Relaxed structures: MgBeSe2

Films of MgBeSe2 with (010) faces were cut to different thicknesses. Each has the bulk's composition, and bare surfaces. Indices refer to the conventional cell of the ordered crystal (Cm). On the cubic axes of the simpler crystal in which Be and Mg aren't told apart, (010) is of the type {110}. The in-plane lattice was held at the bulk's, and all atoms relaxed.

MgBeSe2 (Cm), relaxed in r2SCAN+D3(BJ)-ATM:
{"group": "Cm", "cell": {"a": 12.855, "b": 3.856, "c": 6.901, "beta": 99.0}, "sites": [["Be", "2a", 0.0108, 0.5, 0.5219], ["Be", "2a", 0.2522, 0, 0.7536], ["Mg", "2a", 0.0002, 0, 0.0006], ["Mg", "2a", 0.2592, 0.5, 0.2743], ["Se", "2a", 0.0597, 0.5, 0.2267], ["Se", "2a", 0.0756, 0, 0.6779], ["Se", "2a", 0.2999, 0.5, 0.9228], ["Se", "2a", 0.3344, 0, 0.4892]]}

The (010) surface of MgBeSe2 (Cm), 3.8 Å film, relaxed in HSE06:
16
Lattice="6.9252 -0.004 0 -2.0002 12.7343 0 0 0 14.9243" pbc="T T F"
Se -1.058 8.732 6.059
Se 3.311 12.022 6.308
Se 1.193 5.101 6.532
Se 2.979 1.997 6.679
Mg 3.73 9.655 6.971
Be 1.506 12.691 7.239
Mg -0.708 6.576 7.264
Be 0.327 9.534 7.446
Be 1.327 3.167 7.479
Mg 0.292 0.209 7.661
Be 2.506 6.324 7.686
Mg 4.73 3.287 7.953
Se 1.979 8.364 8.245
Se 0.193 11.468 8.392
Se 4.311 5.655 8.617
Se -0.058 2.365 8.865

The (010) surface of MgBeSe2 (Cm), 3.8 Å film, relaxed in PBEsol:
16
Lattice="6.916 0.0016 0 -1.9874 12.6809 0 0 0 14.9243" pbc="T T F"
Se -1.066 8.705 6.061
Se 3.321 11.977 6.316
Se 1.201 5.074 6.501
Se 2.946 1.968 6.655
Mg 3.729 9.619 7.031
Mg -0.658 6.575 7.304
Be 1.52 12.631 7.261
Be 0.324 9.499 7.445
Be 1.318 3.158 7.479
Mg 0.336 0.234 7.621
Be 2.514 6.29 7.663
Mg 4.723 3.279 7.893
Se 1.953 8.308 8.27
Se 0.208 11.415 8.423
Se 4.315 5.636 8.608
Se -0.072 2.364 8.863

The (010) surface of MgBeSe2 (Cm), 3.8 Å film, relaxed in r2SCAN:
16
Lattice="6.9239 -0.0112 0 -2.0131 12.7558 0 0 0 14.9243" pbc="T T F"
Se -1.08 8.747 6.06
Se 3.307 12.034 6.327
Se 1.184 5.104 6.522
Se 2.966 1.987 6.683
Mg 3.718 9.667 6.987
Be 1.497 12.704 7.249
Mg -0.691 6.602 7.272
Be 0.307 9.551 7.447
Be 1.314 3.173 7.477
Mg 0.316 0.225 7.652
Be 2.504 6.327 7.675
Mg 4.725 3.289 7.937
Se 1.959 8.365 8.241
Se 0.177 11.482 8.402
Se 4.314 5.656 8.598
Se -0.074 2.369 8.864

The (010) surface of MgBeSe2 (Cm), 3.8 Å film, relaxed in r2SCAN+D3(BJ)-ATM:
16
Lattice="6.9005 -0.0076 0 -1.9997 12.7001 0 0 0 14.9243" pbc="T T F"
Se -1.072 8.709 6.062
Se 3.303 11.98 6.312
Se 1.185 5.089 6.512
Se 2.951 1.978 6.662
Mg 3.706 9.623 6.997
Be 1.5 12.649 7.243
Mg -0.679 6.578 7.292
Be 1.309 3.162 7.471
Be 0.309 9.512 7.454
Mg 0.321 0.228 7.632
Be 2.499 6.299 7.682
Mg 4.706 3.273 7.927
Se 1.952 8.328 8.262
Se 0.186 11.439 8.412
Se 4.303 5.63 8.612
Se -0.072 2.359 8.862

The (010) surface of MgBeSe2 (Cm), 5.8 Å film, relaxed in HSE06:
24
Lattice="6.9252 -0.004 0 -2.0002 12.7343 0 0 0 16.8485" pbc="T T F"
Se 3.174 2.105 6.336
Se 3.331 12.01 6.29
Se -0.906 8.898 6.438
Se 1.45 5.306 6.478
Mg -0.776 6.43 6.739
Mg 3.618 9.572 6.717
Be 3.45 0.05 6.945
Be 1.445 3.205 6.961
Se 0.029 2.421 8.424
Mg 4.414 2.997 8.424
Se 4.464 5.546 8.424
Be 2.26 6.107 8.424
Se 2.108 8.406 8.424
Be 0.031 9.396 8.424
Se 0.211 11.725 8.424
Mg 4.675 12.598 8.424
Be 3.45 0.05 9.904
Be 1.445 3.205 9.888
Mg -0.776 6.43 10.11
Mg 3.618 9.572 10.132
Se 1.45 5.306 10.371
Se -0.906 8.898 10.41
Se 3.174 2.105 10.512
Se 3.331 12.01 10.559

The (010) surface of MgBeSe2 (Cm), 5.8 Å film, relaxed in PBEsol:
24
Lattice="6.916 0.0016 0 -1.9874 12.6809 0 0 0 16.8485" pbc="T T F"
Se 3.17 2.097 6.33
Se 3.336 11.97 6.282
Se -0.888 8.878 6.433
Se 1.473 5.287 6.472
Mg 3.619 9.531 6.733
Mg -0.756 6.409 6.756
Be 3.447 0.052 6.962
Be 1.449 3.194 6.977
Se 0.02 2.411 8.424
Mg 4.395 2.982 8.424
Se 4.454 5.533 8.424
Be 2.253 6.078 8.424
Se 2.092 8.361 8.424
Be 0.028 9.354 8.424
Se 0.215 11.665 8.424
Mg 4.669 12.538 8.424
Be 3.447 0.052 9.886
Be 1.449 3.194 9.872
Mg -0.756 6.409 10.092
Mg 3.619 9.531 10.115
Se 1.473 5.287 10.377
Se -0.888 8.878 10.416
Se 3.17 2.097 10.519
Se 3.336 11.97 10.566

The (010) surface of MgBeSe2 (Cm), 5.8 Å film, relaxed in r2SCAN:
24
Lattice="6.9239 -0.0112 0 -2.0131 12.7558 0 0 0 16.8485" pbc="T T F"
Se 3.175 2.109 6.336
Se 3.324 12.021 6.291
Se -0.919 8.906 6.432
Se 1.436 5.315 6.472
Mg -0.79 6.439 6.73
Mg 3.608 9.582 6.708
Be 3.453 0.049 6.937
Be 1.44 3.21 6.952
Se 0.024 2.421 8.424
Mg 4.417 2.998 8.424
Se 4.461 5.546 8.424
Be 2.251 6.116 8.424
Se 2.106 8.422 8.424
Be 0.02 9.41 8.424
Se 0.197 11.747 8.424
Mg 4.665 12.613 8.424
Be 3.453 0.049 9.912
Be 1.44 3.21 9.897
Mg -0.79 6.439 10.119
Mg 3.608 9.582 10.14
Se 1.436 5.315 10.376
Se -0.919 8.906 10.416
Se 3.175 2.109 10.512
Se 3.324 12.021 10.558

The (010) surface of MgBeSe2 (Cm), 5.8 Å film, relaxed in r2SCAN+D3(BJ)-ATM:
24
Lattice="6.9005 -0.0076 0 -1.9997 12.7001 0 0 0 16.8485" pbc="T T F"
Se 3.166 2.103 6.334
Se 3.326 11.973 6.29
Se -0.905 8.872 6.431
Se 1.434 5.297 6.471
Mg -0.79 6.409 6.731
Mg 3.6 9.539 6.708
Be 3.442 0.048 6.937
Be 1.433 3.197 6.953
Se 0.022 2.41 8.424
Mg 4.399 2.983 8.424
Se 4.445 5.525 8.424
Be 2.243 6.092 8.424
Se 2.104 8.387 8.424
Be 0.027 9.37 8.424
Se 0.205 11.695 8.424
Mg 4.657 12.557 8.424
Be 3.442 0.048 9.912
Be 1.433 3.197 9.896
Mg -0.79 6.409 10.118
Mg 3.6 9.539 10.14
Se 1.434 5.297 10.377
Se -0.905 8.872 10.417
Se 3.166 2.103 10.514
Se 3.326 11.973 10.559

The (010) surface of MgBeSe2 (Cm), 7.7 Å film, relaxed in HSE06:
32
Lattice="6.9252 -0.004 0 -2.0002 12.7343 0 0 0 18.7728" pbc="T T F"
Se 3.332 12.039 6.154
Se 3.1 2.087 6.338
Se -0.857 8.92 6.372
Se 1.423 5.287 6.531
Mg 3.698 9.637 6.747
Be 3.497 0.056 6.969
Mg -0.724 6.503 6.963
Be 1.429 3.213 7.102
Mg 4.791 12.645 8.152
Mg 4.436 2.998 8.305
Be 0.132 9.453 8.274
Be 2.284 6.153 8.382
Se 2.167 8.436 8.365
Se 4.446 5.542 8.506
Se 0.292 11.734 8.451
Se 0.038 2.44 8.573
Se -0.963 8.807 10.2
Se 1.292 5.367 10.322
Se 3.446 11.909 10.267
Se 3.167 2.069 10.408
Be 1.284 12.52 10.391
Be 1.132 3.086 10.499
Mg 3.436 9.365 10.468
Mg 5.791 6.278 10.621
Be 0.429 9.58 11.671
Mg 0.276 0.136 11.81
Be 2.497 6.423 11.803
Mg 4.698 3.269 12.026
Se 0.423 11.654 12.242
Se 0.143 2.552 12.401
Se 2.099 8.454 12.435
Se 4.332 5.672 12.618

The (010) surface of MgBeSe2 (Cm), 7.7 Å film, relaxed in PBEsol:
32
Lattice="6.916 0.0016 0 -1.9874 12.6809 0 0 0 18.7728" pbc="T T F"
Se 3.33 11.994 6.136
Se 3.084 2.073 6.326
Se -0.837 8.899 6.376
Se 1.446 5.269 6.535
Mg 3.706 9.602 6.791
Be 3.495 0.055 6.984
Mg -0.686 6.497 7.036
Be 1.431 3.203 7.121
Mg 4.794 12.594 8.128
Mg 4.42 2.982 8.293
Be 0.133 9.415 8.282
Be 2.284 6.124 8.394
Se 2.155 8.393 8.383
Se 4.44 5.522 8.534
Se 0.3 11.68 8.458
Se 0.03 2.432 8.581
Se -0.964 8.772 10.191
Se 3.446 11.863 10.239
Se 1.293 5.34 10.314
Se 3.149 2.052 10.39
Be 1.29 12.464 10.379
Be 1.127 3.075 10.491
Mg 3.426 9.322 10.479
Mg 5.787 6.253 10.645
Mg 0.308 0.156 11.737
Be 0.438 9.543 11.651
Be 2.502 6.396 11.789
Mg 4.7 3.262 11.981
Se 0.452 11.609 12.238
Se 0.157 2.559 12.397
Se 2.091 8.414 12.447
Se 4.323 5.653 12.637

The (010) surface of MgBeSe2 (Cm), 7.7 Å film, relaxed in r2SCAN:
32
Lattice="6.9239 -0.0112 0 -2.0131 12.7558 0 0 0 18.7728" pbc="T T F"
Se 3.325 12.05 6.156
Se 3.102 2.092 6.337
Se -0.869 8.927 6.364
Se 1.41 5.296 6.524
Mg 3.687 9.645 6.732
Mg -0.739 6.51 6.944
Be 3.498 0.054 6.959
Be 1.423 3.217 7.091
Mg 4.777 12.659 8.156
Mg 4.437 3.001 8.307
Be 0.122 9.468 8.268
Be 2.278 6.162 8.377
Se 2.165 8.453 8.361
Se 0.275 11.754 8.444
Se 4.444 5.544 8.5
Se 0.032 2.44 8.566
Se -0.975 8.818 10.207
Se 1.282 5.376 10.329
Se 3.438 11.921 10.272
Se 3.172 2.075 10.411
Be 1.271 12.54 10.396
Be 1.128 3.09 10.504
Mg 3.43 9.378 10.466
Mg 5.783 6.281 10.617
Be 0.417 9.595 11.682
Mg 0.268 0.132 11.829
Be 2.492 6.432 11.814
Mg 4.694 3.267 12.041
Se 0.404 11.674 12.249
Se 0.138 2.55 12.409
Se 2.096 8.469 12.435
Se 4.331 5.672 12.617

The (010) surface of MgBeSe2 (Cm), 7.7 Å film, relaxed in r2SCAN+D3(BJ)-ATM:
32
Lattice="6.9005 -0.0076 0 -1.9997 12.7001 0 0 0 18.7728" pbc="T T F"
Se 3.322 12 6.157
Se 3.09 2.083 6.337
Se -0.855 8.895 6.366
Se 1.412 5.278 6.527
Mg 3.679 9.601 6.741
Be 3.486 0.053 6.964
Mg -0.733 6.484 6.955
Be 1.417 3.205 7.096
Mg 4.768 12.605 8.155
Mg 4.421 2.988 8.304
Be 0.126 9.428 8.274
Be 2.272 6.138 8.382
Se 2.162 8.417 8.371
Se 0.28 11.703 8.45
Se 4.432 5.522 8.508
Se 0.03 2.429 8.57
Se -0.97 8.779 10.203
Se 1.28 5.353 10.323
Se 3.432 11.872 10.265
Se 3.162 2.067 10.401
Be 1.272 12.488 10.391
Be 1.125 3.078 10.499
Mg 3.421 9.338 10.469
Mg 5.768 6.255 10.618
Be 0.417 9.555 11.677
Mg 0.266 0.134 11.818
Be 2.486 6.403 11.809
Mg 4.679 3.251 12.031
Se 0.412 11.628 12.246
Se 0.145 2.545 12.406
Se 2.091 8.433 12.436
Se 4.322 5.65 12.616

The (010) surface of MgBeSe2 (Cm), 9.6 Å film, relaxed in HSE06:
40
Lattice="6.9252 -0.004 0 -2.0002 12.7343 0 0 0 20.697" pbc="T T F"
Se 3.356 12.074 6.226
Se 3.118 2.083 6.305
Se 1.441 5.301 6.509
Se -0.862 8.982 6.453
Mg 3.676 9.661 6.745
Mg -0.711 6.531 6.804
Be 3.497 0.069 6.994
Be 1.451 3.215 7.041
Mg 4.469 3.018 8.265
Se 4.466 5.565 8.332
Se 2.148 8.427 8.338
Mg 4.79 12.644 8.273
Be 2.299 6.154 8.383
Be 0.121 9.465 8.394
Se 0.06 2.455 8.508
Se 0.294 11.744 8.486
Se 3.227 2.104 10.349
Be 1.197 3.093 10.349
Se 1.391 5.364 10.349
Mg 5.876 6.248 10.349
Se -0.91 8.833 10.349
Mg 3.464 9.335 10.349
Se 3.428 11.897 10.349
Be 1.281 12.575 10.349
Se 0.06 2.455 12.189
Se 0.294 11.744 12.211
Be 2.299 6.154 12.314
Be 0.121 9.465 12.303
Mg 4.469 3.018 12.432
Se 4.466 5.565 12.365
Se 2.148 8.427 12.359
Mg 4.79 12.644 12.424
Be 3.497 0.069 13.703
Be 1.451 3.215 13.656
Mg -0.711 6.531 13.893
Mg 3.676 9.661 13.952
Se 1.441 5.301 14.188
Se -0.862 8.982 14.244
Se 3.118 2.083 14.392
Se 3.356 12.074 14.471

The (010) surface of MgBeSe2 (Cm), 9.6 Å film, relaxed in PBEsol:
40
Lattice="6.916 0.0016 0 -1.9874 12.6809 0 0 0 20.697" pbc="T T F"
Se 3.364 12.042 6.228
Se 3.108 2.072 6.304
Se 1.46 5.28 6.512
Se -0.843 8.974 6.46
Mg -0.681 6.526 6.847
Mg 3.678 9.633 6.784
Be 3.498 0.073 7.02
Be 1.452 3.203 7.064
Mg 4.456 3.003 8.266
Se 4.457 5.55 8.334
Se 2.133 8.381 8.346
Mg 4.796 12.589 8.28
Be 2.295 6.123 8.392
Be 0.121 9.426 8.407
Se 0.055 2.448 8.522
Se 0.306 11.689 8.5
Se 3.218 2.092 10.349
Be 1.197 3.077 10.349
Se 1.403 5.335 10.349
Mg 5.875 6.208 10.349
Se -0.903 8.792 10.349
Mg 3.462 9.282 10.349
Se 3.428 11.844 10.349
Be 1.289 12.522 10.349
Se 0.055 2.448 12.175
Se 0.306 11.689 12.197
Be 2.295 6.123 12.305
Be 0.121 9.426 12.29
Mg 4.456 3.003 12.431
Se 4.457 5.55 12.363
Se 2.133 8.381 12.351
Mg 4.796 12.589 12.417
Be 1.452 3.203 13.633
Be 3.498 0.073 13.677
Mg -0.681 6.526 13.85
Mg 3.678 9.633 13.913
Se 1.46 5.28 14.185
Se -0.843 8.974 14.237
Se 3.108 2.072 14.393
Se 3.364 12.042 14.469

The (010) surface of MgBeSe2 (Cm), 9.6 Å film, relaxed in r2SCAN:
40
Lattice="6.9239 -0.0112 0 -2.0131 12.7558 0 0 0 20.697" pbc="T T F"
Se 3.348 12.083 6.224
Se 3.12 2.088 6.302
Se -0.873 8.989 6.441
Se 1.426 5.31 6.5
Mg 3.667 9.669 6.73
Mg -0.726 6.538 6.79
Be 3.498 0.067 6.981
Be 1.444 3.22 7.029
Mg 4.469 3.02 8.264
Se 4.463 5.565 8.331
Se 2.147 8.443 8.335
Mg 4.776 12.658 8.271
Be 2.292 6.162 8.377
Be 0.111 9.478 8.386
Se 0.053 2.454 8.501
Se 0.277 11.764 8.479
Se 3.229 2.111 10.349
Be 1.191 3.097 10.349
Se 1.377 5.374 10.349
Mg 5.865 6.254 10.349
Se -0.923 8.843 10.349
Mg 3.456 9.351 10.349
Se 3.422 11.911 10.349
Be 1.27 12.595 10.349
Se 0.053 2.454 12.196
Se 0.277 11.764 12.218
Be 2.292 6.162 12.32
Be 0.111 9.478 12.311
Mg 4.469 3.02 12.433
Se 4.463 5.565 12.366
Se 2.147 8.443 12.362
Mg 4.776 12.658 12.426
Be 3.498 0.067 13.716
Be 1.444 3.22 13.668
Mg -0.726 6.538 13.907
Mg 3.667 9.669 13.967
Se 1.426 5.31 14.197
Se -0.873 8.989 14.256
Se 3.12 2.088 14.395
Se 3.348 12.083 14.473

The (010) surface of MgBeSe2 (Cm), 9.6 Å film, relaxed in r2SCAN+D3(BJ)-ATM:
40
Lattice="6.9005 -0.0076 0 -1.9997 12.7001 0 0 0 20.697" pbc="T T F"
Se 3.348 12.035 6.231
Se 3.109 2.08 6.307
Se -0.86 8.957 6.447
Se 1.426 5.292 6.506
Mg 3.657 9.625 6.74
Mg -0.724 6.51 6.8
Be 3.487 0.066 6.99
Be 1.437 3.207 7.037
Mg 4.452 3.006 8.269
Se 4.449 5.544 8.34
Se 2.143 8.407 8.346
Mg 4.769 12.603 8.277
Be 2.285 6.138 8.385
Be 0.116 9.438 8.395
Se 0.052 2.443 8.509
Se 0.285 11.713 8.488
Se 3.219 2.103 10.349
Be 1.187 3.084 10.349
Se 1.375 5.351 10.349
Mg 5.85 6.227 10.349
Se -0.915 8.804 10.349
Mg 3.453 9.313 10.349
Se 3.419 11.863 10.349
Be 1.274 12.543 10.349
Se 0.052 2.443 12.188
Se 0.285 11.713 12.209
Be 2.285 6.138 12.312
Be 0.116 9.438 12.302
Mg 4.452 3.006 12.428
Se 4.449 5.544 12.357
Se 2.143 8.407 12.351
Mg 4.769 12.603 12.42
Be 3.487 0.066 13.707
Be 1.437 3.207 13.66
Mg -0.724 6.51 13.897
Mg 3.657 9.625 13.957
Se 1.426 5.292 14.191
Se -0.86 8.957 14.25
Se 3.109 2.08 14.39
Se 3.348 12.035 14.466
